Computed properties of BaCaSn2O6 (R32)

BaCaSn2O6 was modelled from SrSnO3 (R-3c) by replacing 50% of the Sr by Ba in an ordered pattern, then replacing Sr by Ca.

How was it computed?
Structure relaxed by HSE06 in the program VASP. Relaxed separately: r2SCAN (VASP).

Computing times, on virtual CPUs of a shared Intel Xeon server
Method | k-points | One run
HSE06 (VASP) | 3×3×3 | 6.5 min on 8 CPUs
r2SCAN (VASP) | 5×5×5 | 3.7 min on 1 CPU
TASK (VASP) | 5×5×5 | 3.9 min on 1 CPU
LC-ωPBE (VASP) | 3×3×3 | 4.1 min on 8 CPUs
RPA@r2SCAN (VASP) | n/a | 82 min on 16 CPUs
One run is the wall time to compute the 10-atom cell from scratch, at fixed geometry with those k-points, plus any analysis of its bands, orbitals and charges, which differs between methods. Semilocal runs correct the energies, forces and stresses of HSE06 (VASP) for a coarse k-mesh, and a single run's time leaves them out. The RPA's time for a cell covers about twenty starts of its program, on the primitive cell and several k-meshes, which count as one run.

A machine-learned potential finds that this structure, once disturbed, distorts and gains at least 6 meV per atom. The HSE06 k-mesh is coarse, which can put its gap about 0.05 eV off.

Where are the atoms?
The crystal is trigonal (R32). Its primitive cell in POSCAR format:
BaCaSn2O6
1.0
2.8702 1.6571 4.6787
-2.8702 1.6571 4.6787
0 -3.3143 4.6787
O Ba Ca Sn
6 1 1 2
Direct
0.7065 0.7935 0.25
0.3303 0.1697 0.75
0.25 0.7065 0.7935
0.75 0.3303 0.1697
0.7935 0.25 0.7065
0.1697 0.75 0.3303
0.25 0.25 0.25
0.75 0.75 0.75
0.0005 0.0005 0.0005
0.4995 0.4995 0.4995

What does the calculation predict?
Method | Band gap (eV) | Formation energy (eV/atom) | Volume per atom (Å³) | Harmonic-mean electron mass (m_e)
HSE06 | 3.34 | −2.270 | 13.35 | n/a
r2SCAN | 2.35 | −2.461 | 13.45 | 0.325

In HSE06 the gap is indirect; the conduction edge is mainly Sn s and O s. LC-ωPBE typically makes a semiconductor's gap 4.5 eV too wide. The hybrid LC-ωPBE in the program VASP disagrees on the band gap, giving 8.86 eV. Local-orbital PBEsol in the program SIESTA disagrees on the band gap, giving 1.41 eV.

What is known of its stability?
At 0 K, PBEsol in the program VASP finds it unstable, with imaginary vibration at the zone centre (down to 119i cm⁻¹). The RPA's numerical error is about 5 meV per atom in a crystal with a clear gap and 15 in one without, or at times three times that, so it doesn't resolve smaller differences. In RPA@r2SCAN (VASP), at the HSE06 geometry, this crystal's formation energy from the elements is −2.485 eV/atom.